Relaxed structures: Pt7Ni4

In Pt7Ni4, every Ni atom was replaced by Mn or Co. Each began in the structure of Pt7Ni4, and the atoms and the lattice relaxed within its symmetry.

Pt7Ni4 (P-1), spin-polarized, relaxed in r2SCAN (VASP):
{"group": "P-1", "cell": {"a": 4.631, "b": 4.709, "c": 7.164, "alpha": 96.03, "beta": 90.11, "gamma": 99.3}, "sites": [["Ni", "2i", 0.0937, 0.5438, 0.1838], ["Ni", "2i", 0.1839, 0.0928, 0.3644], ["Pt", "1a", 0, 0, 0], ["Pt", "2i", 0.2623, 0.6431, 0.5451], ["Pt", "2i", 0.362, 0.1805, 0.7236], ["Pt", "2i", 0.4469, 0.7197, 0.9079]]}

Pt7Mn4 (P-1), spin-polarized, not the ground state, relaxed in PBEsol (VASP):
{"group": "P-1", "cell": {"a": 4.686, "b": 4.792, "c": 7.226, "alpha": 83.73, "beta": 89.95, "gamma": 81.33}, "sites": [["Mn", "2i", 0.0949, 0.4528, 0.1846], ["Mn", "2i", 0.1978, 0.8971, 0.3694], ["Pt", "1a", 0, 0, 0], ["Pt", "2i", 0.2656, 0.3572, 0.5423], ["Pt", "2i", 0.3515, 0.8201, 0.7259], ["Pt", "2i", 0.4523, 0.2751, 0.9082]]}

Pt7Co4 (P-1), spin-polarized, relaxed in PBEsol (VASP):
{"group": "P-1", "cell": {"a": 4.624, "b": 4.655, "c": 7.079, "alpha": 96.21, "beta": 90.06, "gamma": 99.2}, "sites": [["Co", "2i", 0.0913, 0.5434, 0.1824], ["Co", "2i", 0.1781, 0.0911, 0.3656], ["Pt", "1a", 0, 0, 0], ["Pt", "2i", 0.2642, 0.6418, 0.5392], ["Pt", "2i", 0.3551, 0.1792, 0.7222], ["Pt", "2i", 0.4533, 0.7201, 0.9055]]}
